Relaxed structures: Pd5ZnBi

In Pd5ZnBi, one Bi atom in 4 was replaced by P or Sb. All runs used one cell of 28 atoms, in which the atoms and the lattice relaxed.

Pd5ZnBi (P4/mmm), relaxed in mBEEF (VASP):
{"group": "P4/mmm", "cell": {"a": 3.933, "c": 7.607}, "sites": [["Bi", "1b", 0, 0, 0.5], ["Pd", "1a", 0, 0, 0], ["Pd", "4i", 0, 0.5, 0.2487], ["Zn", "1c", 0.5, 0.5, 0]]}

Pd5ZnBi (P4/mmm), relaxed in r2SCAN+SOC (our DFT code):
{"group": "P4/mmm", "cell": {"a": 3.946, "c": 7.667}, "sites": [["Bi", "1b", 0, 0, 0.5], ["Pd", "1a", 0, 0, 0], ["Pd", "4i", 0, 0.5, 0.2459], ["Zn", "1c", 0.5, 0.5, 0]]}

Pd5ZnBi (P4/mmm), relaxed in HSE06 (our DFT code):
{"group": "P4/mmm", "cell": {"a": 4.0, "c": 7.465}, "sites": [["Bi", "1b", 0, 0, 0.5], ["Pd", "1a", 0, 0, 0], ["Pd", "4i", 0, 0.5, 0.251], ["Zn", "1c", 0.5, 0.5, 0]]}

P substituting for Bi in Pd5ZnBi (P4/mmm), 1 in 4, relaxed in r2SCAN (our DFT code):
{"group": "I4/mmm", "cell": {"a": 8.013, "c": 14.444}, "sites": [["Bi", "2b", 0, 0, 0.5], ["Bi", "4c", 0, 0.5, 0], ["P", "2a", 0, 0, 0], ["Pd", "4d", 0, 0.5, 0.25], ["Pd", "4e", 0, 0, 0.2467], ["Pd", "16n", 0, 0.2389, 0.1129], ["Pd", "16n", 0, 0.2508, 0.3725], ["Zn", "8f", 0.25, 0.25, 0.25]]}

P substituting for Bi in Pd5ZnBi (P4/mmm), 1 in 4, relaxed in PBEsol (our DFT code):
{"group": "I4/mmm", "cell": {"a": 7.918, "c": 14.465}, "sites": [["Bi", "2b", 0, 0, 0.5], ["Bi", "4c", 0, 0.5, 0], ["P", "2a", 0, 0, 0], ["Pd", "4d", 0, 0.5, 0.25], ["Pd", "4e", 0, 0, 0.2465], ["Pd", "16n", 0, 0.2394, 0.1131], ["Pd", "16n", 0, 0.2507, 0.3726], ["Zn", "8f", 0.25, 0.25, 0.25]]}

P substituting for Bi in Pd5ZnBi (P4/mmm), 1 in 4, relaxed in mBEEF (VASP):
{"group": "I4/mmm", "cell": {"a": 7.994, "c": 14.35}, "sites": [["Bi", "2b", 0, 0, 0.5], ["Bi", "4c", 0, 0.5, 0], ["P", "2a", 0, 0, 0], ["Pd", "4d", 0, 0.5, 0.25], ["Pd", "4e", 0, 0, 0.2465], ["Pd", "16n", 0, 0.2379, 0.1111], ["Pd", "16n", 0, 0.2509, 0.3735], ["Zn", "8f", 0.25, 0.25, 0.25]]}

P substituting for Bi in Pd5ZnBi (P4/mmm), 1 in 4, relaxed in r2SCAN+SOC (our DFT code):
{"group": "I4/mmm", "cell": {"a": 8.011, "c": 14.452}, "sites": [["Bi", "2b", 0, 0, 0.5], ["Bi", "4c", 0, 0.5, 0], ["P", "2a", 0, 0, 0], ["Pd", "4d", 0, 0.5, 0.25], ["Pd", "4e", 0, 0, 0.2465], ["Pd", "16n", 0, 0.239, 0.1131], ["Pd", "16n", 0, 0.2508, 0.3723], ["Zn", "8f", 0.25, 0.25, 0.25]]}

P substituting for Bi in Pd5ZnBi (P4/mmm), 1 in 4, relaxed in HSE06 (our DFT code):
{"group": "I4/mmm", "cell": {"a": 8.062, "c": 14.272}, "sites": [["Bi", "2b", 0, 0, 0.5], ["Bi", "4c", 0, 0.5, 0], ["P", "2a", 0, 0, 0], ["Pd", "4d", 0, 0.5, 0.25], ["Pd", "4e", 0, 0, 0.247], ["Pd", "16n", 0, 0.2379, 0.1103], ["Pd", "16n", 0, 0.2509, 0.375], ["Zn", "8f", 0.25, 0.25, 0.25]]}

Sb substituting for Bi in Pd5ZnBi (P4/mmm), 1 in 4, relaxed in r2SCAN (our DFT code):
{"group": "I4/mmm", "cell": {"a": 7.915, "c": 15.114}, "sites": [["Bi", "2b", 0, 0, 0.5], ["Bi", "4c", 0, 0.5, 0], ["Pd", "4d", 0, 0.5, 0.25], ["Pd", "4e", 0, 0, 0.2489], ["Pd", "16n", 0, 0.2476, 0.1234], ["Pd", "16n", 0, 0.2501, 0.373], ["Sb", "2a", 0, 0, 0], ["Zn", "8f", 0.25, 0.25, 0.25]]}

Sb substituting for Bi in Pd5ZnBi (P4/mmm), 1 in 4, relaxed in PBEsol (our DFT code):
{"group": "I4/mmm", "cell": {"a": 7.822, "c": 15.133}, "sites": [["Bi", "2b", 0, 0, 0.5], ["Bi", "4c", 0, 0.5, 0], ["Pd", "4d", 0, 0.5, 0.25], ["Pd", "4e", 0, 0, 0.2489], ["Pd", "16n", 0, 0.2478, 0.1237], ["Pd", "16n", 0, 0.2501, 0.3728], ["Sb", "2a", 0, 0, 0], ["Zn", "8f", 0.25, 0.25, 0.25]]}

Sb substituting for Bi in Pd5ZnBi (P4/mmm), 1 in 4, relaxed in mBEEF (VASP):
{"group": "I4/mmm", "cell": {"a": 7.909, "c": 14.932}, "sites": [["Bi", "2b", 0, 0, 0.5], ["Bi", "4c", 0, 0.5, 0], ["Pd", "4d", 0, 0.5, 0.25], ["Pd", "4e", 0, 0, 0.2488], ["Pd", "16n", 0, 0.2472, 0.1221], ["Pd", "16n", 0, 0.2502, 0.3739], ["Sb", "2a", 0, 0, 0], ["Zn", "8f", 0.25, 0.25, 0.25]]}

Sb substituting for Bi in Pd5ZnBi (P4/mmm), 1 in 4, relaxed in r2SCAN+SOC (our DFT code):
{"group": "I4/mmm", "cell": {"a": 7.918, "c": 15.109}, "sites": [["Bi", "2b", 0, 0, 0.5], ["Bi", "4c", 0, 0.5, 0], ["Pd", "4d", 0, 0.5, 0.25], ["Pd", "4e", 0, 0, 0.2488], ["Pd", "16n", 0, 0.2475, 0.1235], ["Pd", "16n", 0, 0.2501, 0.3727], ["Sb", "2a", 0, 0, 0], ["Zn", "8f", 0.25, 0.25, 0.25]]}

Sb substituting for Bi in Pd5ZnBi (P4/mmm), 1 in 4, relaxed in HSE06 (our DFT code):
{"group": "I4/mmm", "cell": {"a": 8.033, "c": 14.688}, "sites": [["Bi", "2b", 0, 0, 0.5], ["Bi", "4c", 0, 0.5, 0], ["Pd", "4d", 0, 0.5, 0.25], ["Pd", "4e", 0, 0, 0.249], ["Pd", "16n", 0, 0.2472, 0.1209], ["Pd", "16n", 0, 0.2502, 0.3753], ["Sb", "2a", 0, 0, 0], ["Zn", "8f", 0.25, 0.25, 0.25]]}
